Relaxed structures: HfTiCSi

Films of HfTiCSi with (100) faces were cut to different thicknesses. Each has the bulk's composition, and bare surfaces. Indices refer to the conventional cell of the ordered crystal (Pmn21). The in-plane lattice was held at the bulk's, and all atoms relaxed.

The (100) surface of HfTiCSi (Pmn21), 4.6 Å film, relaxed in PBEsol (VASP):
12
Lattice="6.9549 0 0 0 5.0931 0 0 0 16.0408" pbc="T T F"
Ti 3.673 0.89 6.576
Hf 0.608 1.929 6.575
C 4.913 2.657 6.562
Si 1.476 4.501 6.751
C 2.226 1.564 8.02
Si 5.486 1.614 8.02
Ti 3.432 3.23 8.02
Hf 6.03 4.197 8.02
Si 1.476 4.501 9.29
Ti 3.673 0.89 9.465
Hf 0.608 1.929 9.465
C 4.913 2.657 9.479

The (100) surface of HfTiCSi (Pmn21), 6.1 Å film, relaxed in PBEsol (VASP):
16
Lattice="6.9549 0 0 0 5.0931 0 0 0 17.5612" pbc="T T F"
Hf 1.043 2.357 6.419
Ti 3.855 5.08 6.513
C 4.861 3.31 6.673
Si 5.595 1.687 7.414
C 2.394 1.258 7.598
Si 1.621 4.631 7.563
Ti 3.48 2.938 8.224
Hf 6.105 4.203 8.282
Ti 3.475 0.392 9.337
Hf 0.85 1.656 9.279
Si 5.334 2.084 9.999
C 4.561 3.805 9.963
Si 1.36 4.234 10.148
C 2.094 0.764 10.888
Ti 3.1 2.534 11.048
Hf 5.912 4.904 11.142

The (100) surface of HfTiCSi (Pmn21), 7.6 Å film, relaxed in PBEsol (VASP):
20
Lattice="6.9549 0 0 0 5.0931 0 0 0 19.0816" pbc="T T F"
Ti 3.932 0.813 6.614
Hf 0.355 1.985 6.593
C 5.028 2.65 6.68
Si 1.588 4.733 6.931
C 2.251 1.35 7.677
Ti 3.284 3.096 7.978
Hf 6.047 4.277 7.956
Si 5.43 1.725 8.326
Ti 3.525 0.462 9.541
Hf 0.875 1.625 9.541
C 4.71 3.425 9.541
Si 1.393 4.158 9.541
Si 5.43 1.725 10.756
Ti 3.284 3.096 11.103
Hf 6.047 4.277 11.126
C 2.251 1.35 11.405
Si 1.588 4.733 12.15
C 5.028 2.65 12.401
Ti 3.932 0.813 12.468
Hf 0.355 1.985 12.489

The (100) surface of HfTiCSi (Pmn21), 9.1 Å film, relaxed in PBEsol (VASP):
24
Lattice="6.9549 0 0 0 5.0931 0 0 0 20.6019" pbc="T T F"
Hf 1.785 1.927 6.129
Ti 4.233 0.096 6.451
C 5.348 3.579 6.682
Si 6.237 1.922 6.775
Si 1.978 4.354 7.353
C 2.768 1.004 7.745
Ti 4.053 2.694 7.985
Hf 6.313 4.621 8.338
Hf 1.328 2.113 9.056
Ti 3.451 0.106 9.485
C 4.822 3.629 9.73
Si 5.755 1.967 9.968
Si 1.2 4.514 10.633
C 2.133 1.083 10.872
Ti 3.504 2.653 11.117
Hf 5.627 4.66 11.546
Hf 0.642 2.075 12.264
Ti 2.902 0.147 12.617
C 4.187 3.55 12.857
Si 4.977 1.807 13.249
Si 0.718 4.469 13.827
C 1.607 1.033 13.92
Ti 2.722 2.642 14.151
Hf 5.17 4.473 14.472
